Hexagonal InSbSe4 from first principles

InSbSe4 was derived from InVSe4 (P-6m2; itself made from MoS2 by substitution) by replacing V by Sb.

Structure relaxed by rev-vdW-DF2 in the program VASP. Also run on that structure: r2SCAN (VASP).

Computing times, on virtual CPUs of a shared Intel Xeon server
Method | k-points | One run
rev-vdW-DF2 (VASP) | 13×13×3 | 95 s on 2 CPUs
r2SCAN (VASP) | 13×13×3 | 3.6 min on 1 CPU
One run is the wall time to compute the 6-atom cell from scratch, at fixed geometry with those k-points, plus any analysis of its bands, orbitals and charges, which differs between methods.

The cell's proportions changed by 23% as it relaxed. A machine-learned potential finds that this structure, once disturbed, distorts and gains at least 111 meV per atom. The density of states is a broadened average over interpolated bands, and can be 20% or more from the value at the Fermi level itself.

The crystal is hexagonal (P-6m2). Its primitive cell in fractional coordinates:
a, b, c = 3.902, 3.902, 11.503 Å; α, β, γ = 90°, 90°, 120°
Sb 0.3333 0.6667 0.5
Se 0.6667 0.3333 0.3435
Se 0.3333 0.6667 0.1424
Se 0.6667 0.3333 0.6565
Se 0.3333 0.6667 0.8576
In 0.6667 0.3333 0

Property | Method and value
Formation energy (eV/atom) | rev-vdW-DF2 gives −0.102
Volume per atom (Å³) | rev-vdW-DF2 gives 25.28
Density of states at E_F (states/eV per atom) | rev-vdW-DF2 gives 0.51, r2SCAN gives 0.44

It has no band gap in rev-vdW-DF2, and the states at the Fermi level are mainly Se p.